Relaxed structures: GeSiO4

In GeSiO4, every Si atom was replaced by Ti, Sn or Hf. Each began in the structure of GeSiO4, and the atoms and the lattice relaxed within its symmetry.

GeTiO4 (P21/c), held on the lattice of GeSiO4, relaxed in PBE (VASP):
{"group": "P2_1/c", "cell": {"a": 5.169, "b": 4.368, "c": 5.168, "beta": 114.26}, "sites": [["Ge", "2a", 0, 0, 0], ["O", "4e", 0.1308, 0.6766, 0.8588], ["O", "4e", 0.3565, 0.1629, 0.1296], ["Ti", "2d", 0.5, 0, 0.5]]}
